Computed properties of Hf2InN (R3m)

The starting structure is a calculated one from the Alexandria database (agm005125744).

How was it computed?
r2SCAN: meta-GGA DFT (our DFT code), gave the structure
HSE06: hybrid DFT (our DFT code), relaxed for itself

Computing times, on virtual CPUs of a shared AMD EPYC server
Method | k-points | One run
r2SCAN (our DFT code) | 14×14×14 | 2.6 min on 1 CPU
r2SCAN-L (VASP) | 14×14×14 | not given
r2SCAN+rVV10 (VASP) | 14×14×14 | not given
HSE06 (our DFT code) | 11×11×11 | 66 s on 8 CPUs
HSEsol (our DFT code) | 11×11×11 | 48 s on 8 CPUs
One run is the wall time to compute the 4-atom cell from scratch, at fixed geometry with those k-points, plus any analysis of its bands, orbitals and charges, which differs between methods.

The plasma energy is the unscreened one, from the bands' slopes on the Fermi surface, which was sampled on a fine grid of its own, and not on the k-mesh. It is not the plasmon's energy, which is shifted by transitions between bands. Among metals that have been measured, Drude fits to optical data mostly come within 10% of such values for simple and noble metals. They are up to about 40% lower for transition metals and their compounds, and lower still for strongly correlated ones. The mean over directions is a root mean square. Spin-orbit coupling can matter with Hf: in tests on metals with 5d elements, it lowered the plasma energy by 5% typically and 17% at most. The resistivity is only the part that phonons cause in a perfect, ordered crystal, by the Boltzmann equation with harmonic phonons and no thermal expansion. In tests, half of 74 compounds measured 1.1 to 2 times r2SCAN's value, or 1.2 to 2.1 times PBEsol's, in part from their defects. A quarter measured more, carbides often several times as much, and a few about a third less than was computed. Spin-orbit coupling is left out, and can matter with Hf: in tests with Ta, W, Re, Ir and Pt, leaving it out put the resistivity 4 to 36% low. The mean over directions is the inverse of the mean conductivity, and is near a polycrystal's value. HSE06 tends to make a metal's bands too wide and its moments too large, so a GGA is often nearer to measurement.

Where are the atoms?
The crystal is trigonal, R3m (No. 160, hexagonal axes), with a = 3.228 Å, c = 22.298 Å. Its sites are N 3a (0, 0, 0.6118); In 3a (0, 0, 0.4436); Hf 3a (0, 0, 0.0003), 3a (0, 0, 0.2210).

What does the calculation predict?
Property | Method and value
Formation energy (eV/atom) | r2SCAN gives −1.120, HSE06 gives −1.064
Volume per atom (Å³) | r2SCAN gives 16.77, HSE06 gives 16.81
Resistivity from phonons at 300 K (mean over directions), in μΩ cm | r2SCAN gives 24.2
Drude plasma energy (mean over directions), in eV | r2SCAN gives 4.06

It has no band gap in r2SCAN, and the states at the Fermi level are mainly Hf d. It has none in HSE06 or HSEsol either.

What is known of its stability?
At 0 K, r2SCAN finds no imaginary vibration in a supercell of 500 atoms.